Relaxed structures: NbZr3O8

Biaxial strain was applied to NbZr3O8 in the (001) plane. Positive strain is tensile. The atoms and the rest of the lattice relaxed, so that the only stress is the imposed one.

NbZr3O8 (P-4m2), -1% biaxial strain in the (001) plane, relaxed in PBEsol (VASP):
{"group": "P-4m2", "cell": {"a": 3.537, "c": 10.286}, "sites": [["Nb", "1c", 0.5, 0.5, 0.5], ["O", "2g", 0, 0.5, 0.1494], ["O", "2g", 0, 0.5, 0.4024], ["O", "2g", 0, 0.5, 0.643], ["O", "2g", 0, 0.5, 0.8964], ["Zr", "1b", 0.5, 0.5, 0], ["Zr", "2e", 0, 0, 0.2528]]}

NbZr3O8 (P-4m2), -2% biaxial strain in the (001) plane, relaxed in PBEsol (VASP):
{"group": "P-4m2", "cell": {"a": 3.501, "c": 10.344}, "sites": [["Nb", "1c", 0.5, 0.5, 0.5], ["O", "2g", 0, 0.5, 0.1489], ["O", "2g", 0, 0.5, 0.4019], ["O", "2g", 0, 0.5, 0.6426], ["O", "2g", 0, 0.5, 0.8959], ["Zr", "1b", 0.5, 0.5, 0], ["Zr", "2e", 0, 0, 0.2527]]}

NbZr3O8 (P-4m2), -3% biaxial strain in the (001) plane, relaxed in PBEsol (VASP):
{"group": "P-4m2", "cell": {"a": 3.466, "c": 10.409}, "sites": [["Nb", "1c", 0.5, 0.5, 0.5], ["O", "2g", 0, 0.5, 0.1485], ["O", "2g", 0, 0.5, 0.4016], ["O", "2g", 0, 0.5, 0.6424], ["O", "2g", 0, 0.5, 0.8956], ["Zr", "1b", 0.5, 0.5, 0], ["Zr", "2e", 0, 0, 0.2526]]}

NbZr3O8 (P-4m2), -3% biaxial strain in the (001) plane, other dimensions held, relaxed in PBEsol (VASP):
{"group": "P-4m2", "cell": {"a": 3.466, "c": 10.235}, "sites": [["Nb", "1c", 0.5, 0.5, 0.5], ["O", "2g", 0, 0.5, 0.1454], ["O", "2g", 0, 0.5, 0.3986], ["O", "2g", 0, 0.5, 0.6393], ["O", "2g", 0, 0.5, 0.8926], ["Zr", "1b", 0.5, 0.5, 0], ["Zr", "2e", 0, 0, 0.2527]]}
